MgZnFe2Pd12 (I4/mmm)

This crystal was built from MgFePd6 (P4/mmm) by replacing 50% of the Mg by Zn in an ordered pattern.

Structure relaxed by PBEsol in the program VASP. Also run on that structure: r2SCAN (VASP). Relaxed separately: the machine-learned potential SevenNet-l3i5.

Computing times, on virtual CPUs of a shared AMD EPYC server
Method | k-points | One run
PBEsol (VASP) | 6×6×6 | not given
r2SCAN (VASP) | 6×6×6 | not given
TM (VASP) | 6×6×6 | not given
SevenNet-l3i5 | n/a | under 1 s on 1 CPU
PBEsol+DMFT (w2dynamics) | 6×6×6 | 17 min on 16 CPUs
One run is the wall time to compute the 16-atom cell from scratch, at fixed geometry with those k-points, plus any analysis of its bands, orbitals and charges, which differs between methods. DMFT's k-points and times are for primitive cells, which can have fewer atoms, and one run covers its bands and all the iterations of its loop.

The density of states is a broadened average over interpolated bands, and can be 20% or more from the value at the Fermi level itself. Bulk MgZnFe2Pd12 was computed with parallel spins. At its relaxed geometry under PBEsol, one antiparallel start ends about 140 meV per magnetic atom higher, and no other order was tried.

{"space_group": "I4/mmm (No. 139)", "abc_angstrom": [5.446, 5.446, 15.356], "angles": [90, 90, 90], "sites": [["Zn", "2a", 0, 0, 0], ["Mg", "2b", 0, 0, 0.5], ["Fe", "4e", 0, 0, 0.2524], ["Pd", "4c", 0, 0.5, 0], ["Pd", "4d", 0, 0.5, 0.25], ["Pd", "16m", 0.2483, 0.2483, 0.128]]}

Formation energy (eV/atom): PBEsol gives −0.237, SevenNet-l3i5 gives −0.263
Spin moment per atom (μB): PBEsol gives 0.51, r2SCAN gives 0.60
Volume per atom (Å³): PBEsol gives 14.23, SevenNet-l3i5 gives 14.98
Bulk modulus (GPa): SevenNet-l3i5 gives 166
Density of states within 0.4 eV of E_F (states/eV per atom): PBEsol gives 0.87, r2SCAN gives 0.72

It has no band gap in PBEsol, and the states at the Fermi level are mainly Pd d. Dynamical mean-field theory (PBEsol+DMFT in w2dynamics; U = 6.6 eV and J = 0.82 eV on Fe d; U = 5.1 eV and J = 0.7 eV on Pd d) describes the paramagnet at 600 K. Such results depend on U and J. The paramagnet is a metal whose carriers scatter strongly off the large moments of Fe, so no mass enhancement is given. It has unscreened d moments of up to 2.9 μB.

At 0 K, SevenNet-l3i5 finds no imaginary vibration in a supercell of 64 atoms.